Relaxed structures: TiSiO4

The amount of As in TiSiO4 was varied, by putting it in place of one O atom (next to 1 Si and 2 Ti) in cells of 24 and 12 atoms. In each cell the atoms and the lattice relaxed.

As substituting for O (next to 1 Si and 2 Ti) in TiSiO4 (Pmn21), 6.25% As, spin-polarized, relaxed in PBE (VASP):
24
Lattice="-2.7684 -0.186 -4.4357 2.8809 -0.2842 -4.5015 0.1667 -9.4524 -0.4669" pbc="T T T"
O 0.131 -0.694 -8.238
O 0.235 -5.763 -7.69
Si 0.296 -8.966 -7.425
Ti 0.104 -3.601 -6.625
O 1.699 -9.662 -6.477
O -1.107 -9.624 -6.467
As 0.49 -6.948 -6.149
O -1.31 -4.676 -5.831
O 1.54 -4.51 -5.573
O 0.078 -2.181 -5.342
Ti -1.61 -6.337 -4.891
Si 1.508 -1.382 -4.581
Si -1.319 -1.33 -4.546
Ti 1.306 -5.788 -4.166
O 1.61 -7.833 -3.765
O 0.084 -0.475 -3.751
O -1.119 -7.844 -3.716
O -0.151 -5.09 -3.474
O -1.379 -2.554 -3.257
O 1.486 -2.62 -3.3
Si 0.265 -8.599 -2.855
Ti 0.023 -3.469 -2.249
O 0.386 -7.227 -1.664
O 0.041 -1.933 -0.888

As substituting for O (next to 1 Si and 2 Ti) in TiSiO4 (Pmn21), 12.5% As, spin-polarized, relaxed in PBE (VASP):
12
Lattice="-2.8009 0 0 0 -0.2625 -4.6098 0 -9.7127 -0.5349" pbc="T T T"
Ti -1.4 -6.034 -4.577
O 0 -0.539 -3.979
O -1.4 -8.157 -3.838
O 0 -5.23 -3.459
O -1.4 -2.65 -3.382
Si 0 -9.085 -3.152
Ti 0 -3.551 -2.355
O -1.4 -0.11 -1.683
As 0 -7.152 -1.55
O -1.4 -4.344 -1.291
O 0 -2.049 -0.901
Si -1.4 -1.236 -0.165
